Relaxed structures: Au3Ag2In2

Films of Au3Ag2In2 with (100) faces were cut to different thicknesses. Each has the bulk's composition, and bare surfaces. Indices refer to the conventional cell of the ordered crystal (C2/m). The in-plane lattice was held at the bulk's, and all atoms relaxed.

The (100) surface of Au3Ag2In2 (C2/m), 5.9 Å film, relaxed in PBEsol (VASP):
7
Lattice="3.0867 0 0 0 7.1602 0 0 0 17.7272" pbc="T T F"
In 0 3.646 6.517
Au 1.543 1.564 7.66
Ag 0 6.397 7.694
Au 1.543 4.367 8.864
Ag 0 2.338 10.033
Au 1.543 0.01 10.068
In 0 5.088 11.21

The (100) surface of Au3Ag2In2 (C2/m), 17.7 Å film, relaxed in PBEsol (VASP):
21
Lattice="3.0867 0 0 0 7.1602 0 0 0 29.5542" pbc="T T F"
In 0 3.399 6.496
Ag 0 6.148 7.558
Au 1.543 1.338 7.664
Au 1.543 4.142 8.872
Au 1.543 6.805 9.935
Ag 0 2.061 10.06
In 0 4.777 11.242
In 1.543 0.963 12.373
Ag 1.543 3.665 13.462
Au 0 6.091 13.7
Au 0 1.574 14.777
Au 0 4.218 15.855
Ag 1.543 6.644 16.092
In 1.543 2.185 17.181
In 0 5.532 18.312
Ag 0 1.087 19.494
Au 1.543 3.504 19.619
Au 1.543 6.166 20.682
Au 1.543 1.81 21.89
Ag 0 4.16 21.997
In 0 6.909 23.058
